Relaxed structures: Mg7ZnS8

In Mg7ZnS8, one Mg atom in 21 (site 1 of 4) was replaced by Ag or Bi. All runs used one cell of 48 atoms, in which the atoms and the lattice relaxed.

Mg7ZnS8 (Cmmm), relaxed in r2SCAN:
{"group": "Cmmm", "cell": {"a": 7.337, "b": 10.37, "c": 7.337}, "sites": [["Mg", "2a", 0, 0, 0], ["Mg", "2c", 0, 0.5, 0.5], ["Mg", "2d", 0, 0, 0.5], ["Mg", "8m", 0.25, 0.25, 0.2491], ["S", "4i", 0, 0.2534, 0], ["S", "4j", 0, 0.2493, 0.5], ["S", "8o", 0.2481, 0.5, 0.2473], ["Zn", "2b", 0, 0.5, 0]]}

Ag substituting for Mg (site 1 of 4) in Mg7ZnS8 (Cmmm), 1 in 21, spin-polarized, relaxed in r2SCAN:
48
Lattice="3.6792 -5.1728 7.3611 3.6752 5.17 7.3611 -7.3669 0.0028 7.3673" pbc="T T T"
Mg -3.682 -0.001 3.686
Mg -0.009 0.017 3.673
Mg 1.837 -2.586 5.526
S -5.517 -0.002 5.548
S -1.851 0.005 5.541
S 1.854 0.044 5.543
Ag 1.837 2.582 5.516
S 0.009 -2.623 7.342
S 3.663 -2.546 7.34
Zn -3.683 0.006 7.363
Mg -0.011 0.025 7.366
S -0.071 2.636 7.418
Mg -1.844 -2.582 9.197
Mg 1.813 -2.586 9.171
S -5.513 0.009 9.196
S -1.857 -0.019 9.184
S 1.842 0.009 9.177
Mg -1.847 2.585 9.197
Mg 1.83 2.585 9.183
S -0.015 -2.581 11.04
S 3.618 -2.591 10.981
Mg -3.676 0.023 11.044
Mg -0.006 0.002 11.043
Mg 3.663 -0.017 11.037
S -3.619 2.593 10.984
S -3.699 -2.591 11.065
S 0.008 2.582 11.057
S 3.69 2.59 11.06
Mg -1.844 -2.586 12.893
Mg 1.839 -2.585 12.886
S -1.859 0.001 12.907
S 1.846 0 12.904
S 5.498 -0.047 12.905
Mg -1.853 2.584 12.893
Mg 1.83 2.587 12.888
S -0.022 -2.628 14.712
Mg -0.008 -0.001 14.725
Zn 3.64 -0.029 14.746
S -0.001 2.629 14.73
Mg -3.685 5.15 14.738
Zn -3.659 0.015 14.753
S -3.637 2.535 14.782
S 1.842 0.023 16.548
S 5.497 -0.011 16.536
Mg -1.845 -2.588 16.572
S -1.856 -0.01 16.559
Mg -1.828 2.589 16.583
Mg -0.002 -0.021 18.413

Ag substituting for Mg (site 1 of 4) in Mg7ZnS8 (Cmmm), 1 in 21, spin-polarized, relaxed in PBEsol:
48
Lattice="3.6605 -5.1618 7.3157 3.6565 5.1593 7.3159 -7.3075 0.0031 7.3111" pbc="T T T"
Mg -3.654 0.001 3.658
Mg 0.006 0.011 3.663
Mg 1.831 -2.581 5.492
S -5.466 -0.001 5.511
S -1.842 0.004 5.51
S 1.858 -0.018 5.518
Ag 1.829 2.578 5.481
S -0.002 -2.624 7.307
S 3.657 -2.535 7.313
Zn -3.651 0.003 7.32
Mg 0.007 0.017 7.307
Zn 3.66 0.005 7.332
S -0.02 2.641 7.327
Mg 3.652 5.145 7.316
Mg -1.823 -2.578 9.133
Mg 1.812 -2.581 9.114
S -5.458 0.005 9.119
S -1.84 -0.002 9.116
S 1.843 0.004 9.118
Mg -1.823 2.581 9.131
Mg 1.832 2.581 9.124
S 3.624 -2.589 10.93
S -3.623 2.59 10.946
S -3.643 -2.589 10.972
S 0.001 -2.574 10.969
Mg -3.649 0.011 10.979
Mg 0.005 0.001 10.976
Mg 3.659 -0.01 10.976
S 0.005 2.575 10.972
S 3.661 2.588 10.972
Mg -1.819 -2.58 12.809
Mg 1.842 -2.578 12.798
S -1.837 -0.001 12.824
S 1.848 0.002 12.823
S 5.459 0.015 12.836
Mg -1.831 2.578 12.811
Mg 1.829 2.581 12.801
S 0.006 -2.629 14.623
Mg 0.006 0 14.626
Zn 3.656 -0.006 14.635
S 0.009 2.629 14.627
S -3.618 2.52 14.659
S -1.833 -0.004 16.437
S 1.853 0.004 16.432
S 5.471 -0.005 16.434
Mg -1.821 -2.581 16.457
Mg -1.801 2.581 16.467
Mg 0.003 -0.01 18.299

Bi substituting for Mg (site 1 of 4) in Mg7ZnS8 (Cmmm), 1 in 21, relaxed in r2SCAN:
48
Lattice="3.6972 -5.2368 7.3991 3.6988 5.2348 7.3969 -7.3977 -0.0027 7.3988" pbc="T T T"
Mg -0.035 -0.034 3.663
S 1.834 -0.107 5.535
Mg 1.846 -2.62 5.558
S -5.531 -0.008 5.571
S -1.873 0.004 5.559
Bi 1.852 2.613 5.579
S -0.021 -2.618 7.388
Mg -7.363 0.026 7.433
Zn -3.689 -0.005 7.386
Mg -0.038 -0.031 7.415
S -0.075 2.607 7.461
Mg -1.851 -2.617 9.239
Mg 1.789 -2.624 9.187
S -5.515 0.007 9.249
S -1.87 -0.005 9.231
S 1.854 0.005 9.216
Mg -1.852 2.617 9.239
Mg 1.847 2.617 9.291
S 3.615 -2.62 11.012
S -3.619 2.617 11.029
Mg -0.002 -5.237 11.095
S -3.679 -2.613 11.104
S -0.013 -2.626 11.085
Mg -3.664 -0.034 11.083
Mg -0.005 -0.005 11.096
Mg 3.661 0.029 11.066
S 0.004 2.618 11.099
S 3.696 2.613 11.095
Mg 1.785 -2.619 12.936
S 1.861 -0.009 12.947
S 5.552 0.102 12.936
Mg 1.842 2.615 12.948
Mg -1.842 -2.619 12.954
S -1.868 0.006 12.964
Mg -1.785 2.615 12.969
S -3.698 -2.617 14.793
S -0.006 -2.635 14.788
Mg 0.001 -0.001 14.79
Zn 3.621 0.072 14.835
S 0.011 2.628 14.803
Zn -3.631 -0.08 14.877
S -3.619 2.622 14.88
Mg -1.846 -2.625 16.591
S 1.848 0 16.641
S 5.529 -0.013 16.619
S -1.844 -0.012 16.656
Mg -1.787 2.618 16.693
Mg 0.037 0.034 18.491

Bi substituting for Mg (site 1 of 4) in Mg7ZnS8 (Cmmm), 1 in 21, relaxed in PBEsol:
48
Lattice="3.6798 -5.2106 7.3626 3.6803 5.2067 7.3596 -7.3647 -0.0025 7.3634" pbc="T T T"
Mg -0.036 -0.032 3.644
Mg 1.838 -2.606 5.53
S 1.835 -0.103 5.52
S -1.861 0.004 5.529
Bi 1.842 2.6 5.546
S -5.503 -0.008 5.55
S -0.023 -2.619 7.346
Mg -7.329 0.024 7.395
Zn -3.672 -0.006 7.352
Mg -0.04 -0.029 7.376
S -0.078 2.612 7.425
Mg 1.776 -2.61 9.136
Mg -1.844 -2.604 9.194
S -5.494 0.005 9.208
S -1.867 -0.006 9.181
S 1.852 0.003 9.158
Mg -1.846 2.6 9.193
Mg 1.836 2.601 9.239
Mg -0.002 -5.211 11.042
S -0.012 -2.611 11.031
S 3.596 -2.608 10.956
Mg -3.651 -0.031 11.03
Mg -0.004 -0.006 11.041
Mg 3.645 0.026 11.011
S -3.602 2.604 10.975
S 0.002 2.601 11.043
S 3.679 2.6 11.039
S -3.661 -2.602 11.056
Mg -1.832 -2.607 12.893
Mg 1.779 -2.609 12.875
S -1.871 0.005 12.911
S 1.863 -0.011 12.896
S 5.518 0.097 12.88
Mg -1.782 2.601 12.905
Mg 1.829 2.601 12.883
S -3.683 -2.592 14.721
S -0.008 -2.634 14.717
Mg -0.002 -0.003 14.719
S 0.008 2.624 14.731
Zn -3.615 -0.071 14.793
Zn 3.598 0.063 14.767
S -3.602 2.59 14.807
Mg -1.84 -2.613 16.512
S 5.49 -0.014 16.519
S -1.844 -0.012 16.57
S 1.842 -0.001 16.555
Mg -1.777 2.604 16.614
Mg 0.032 0.029 18.404
